Relaxed structures: LaYO3

Biaxial strain was applied to LaYO3 in the (10-10) plane. Positive strain is tensile. The atoms and the rest of the lattice relaxed, so that the only stress is the imposed one.

LaYO3 (P3m1), +1.5% biaxial strain in the (10-10) plane, relaxed in r2SCAN (VASP):
{"group": "Cm", "cell": {"a": 6.465, "b": 3.858, "c": 6.081, "beta": 91.2}, "sites": [["La", "2a", 0.4951, 0.5, 0.233], ["O", "2a", 0.0007, 0, 0.6633], ["O", "2a", 0.1595, 0.5, 0.9982], ["O", "2a", 0.3362, 0, 0.3681], ["Y", "2a", 0.3418, 0, 0.7373]]}

LaYO3 (P3m1), +3% biaxial strain in the (10-10) plane, relaxed in r2SCAN (VASP):
{"group": "Cm", "cell": {"a": 6.369, "b": 3.915, "c": 6.171, "beta": 92.42}, "sites": [["La", "2a", 0.4902, 0.5, 0.2335], ["O", "2a", 0.0017, 0, 0.6627], ["O", "2a", 0.1525, 0.5, 0.0004], ["O", "2a", 0.3391, 0, 0.3687], ["Y", "2a", 0.3498, 0, 0.7347]]}

LaYO3 (P3m1), +3% biaxial strain in the (10-10) plane, relaxed in PBE (VASP):
{"group": "Cm", "cell": {"a": 6.387, "b": 3.926, "c": 6.23, "beta": 92.97}, "sites": [["La", "2a", 0.0113, 0, 0.7679], ["O", "2a", 0.1613, 0.5, 0.6313], ["O", "2a", 0.3508, 0, 0.9959], ["O", "2a", 0.4963, 0.5, 0.3365], ["Y", "2a", 0.1469, 0.5, 0.2684]]}

LaYO3 (P3m1), +4.5% biaxial strain in the (10-10) plane, relaxed in r2SCAN (VASP):
{"group": "Cm", "cell": {"a": 6.292, "b": 3.972, "c": 6.261, "beta": 93.69}, "sites": [["La", "2a", 0.0149, 0, 0.7662], ["O", "2a", 0.1583, 0.5, 0.6311], ["O", "2a", 0.3547, 0, 0.9963], ["O", "2a", 0.4966, 0.5, 0.3376], ["Y", "2a", 0.1422, 0.5, 0.2689]]}

LaYO3 (P3m1), +4.5% biaxial strain in the (10-10) plane, relaxed in PBE (VASP):
{"group": "Cm", "cell": {"a": 6.32, "b": 3.984, "c": 6.324, "beta": 94.62}, "sites": [["La", "2a", 0.4829, 0.5, 0.2318], ["O", "2a", 0.0073, 0, 0.6637], ["O", "2a", 0.1394, 0.5, 0.0088], ["O", "2a", 0.3409, 0, 0.3686], ["Y", "2a", 0.3629, 0, 0.7271]]}

LaYO3 (P3m1), +4.5% biaxial strain in the (10-10) plane, relaxed in LDA (GPAW):
{"group": "Cm", "cell": {"a": 6.211, "b": 3.922, "c": 6.091, "beta": 93.02}, "sites": [["La", "2a", 0.4874, 0.5, 0.2328], ["O", "2a", 0.0014, 0, 0.6624], ["O", "2a", 0.1477, 0.5, 0.002], ["O", "2a", 0.3427, 0, 0.3702], ["Y", "2a", 0.3542, 0, 0.7326]]}

LaYO3 (P3m1), +4.5% biaxial strain in the (10-10) plane, other dimensions held, relaxed in r2SCAN (VASP):
{"group": "Cm", "cell": {"a": 6.583, "b": 3.972, "c": 6.26, "beta": 90.0}, "sites": [["La", "2a", 0.4956, 0.5, 0.7685], ["O", "2a", 0.0012, 0, 0.3348], ["O", "2a", 0.1581, 0.5, 0.9934], ["O", "2a", 0.3363, 0, 0.6314], ["Y", "2a", 0.3422, 0, 0.2719]]}

LaYO3 (P3m1), +4.5% biaxial strain in the (10-10) plane, other dimensions held, relaxed in PBE (VASP):
{"group": "Cm", "cell": {"a": 6.603, "b": 3.984, "c": 6.319, "beta": 90.0}, "sites": [["La", "2a", 0.4953, 0.5, 0.7728], ["O", "2a", 0.0014, 0, 0.3317], ["O", "2a", 0.1587, 0.5, 0.9876], ["O", "2a", 0.336, 0, 0.6312], ["Y", "2a", 0.3419, 0, 0.2767]]}
